Relaxed structures from a DFT study of ZnO (P63mc) with Lu on 6.25% of the Zn sites (2.6×10²¹ cm⁻³); periodic array of neutral dopants, at the undoped r2SCAN lattice

They can include metastable forms, forms that only their symmetry keeps from distorting, and reference structures, such as a clean host or a free molecule. Many lattices were held, and may come from another functional.

A doped cell (LuZn15O16), relaxed in r2SCAN on the undoped crystal's lattice:
{"group": "P3m1", "cell": {"a": 6.471, "c": 10.423}, "sites": [["Lu", "1c", "2/3", "1/3", 0.995], ["O", "1b", "1/3", "2/3", 0.4367], ["O", "1b", "1/3", "2/3", 0.9397], ["O", "1c", "2/3", "1/3", 0.1938], ["O", "1c", "2/3", "1/3", 0.6988], ["O", "3d", 0.1658, 0.3315, 0.1893], ["O", "3d", 0.1685, 0.3369, 0.6873], ["O", "3d", 0.3181, 0.1591, 0.9339], ["O", "3d", 0.3352, 0.1676, 0.4434], ["Zn", "1b", "1/3", "2/3", 0.2486], ["Zn", "1b", "1/3", "2/3", 0.749], ["Zn", "1c", "2/3", "1/3", 0.5052], ["Zn", "3d", 0.1675, 0.3349, 0.0014], ["Zn", "3d", 0.1684, 0.3367, 0.498], ["Zn", "3d", 0.325, 0.1625, 0.741], ["Zn", "3d", 0.3284, 0.1642, 0.2564]]}
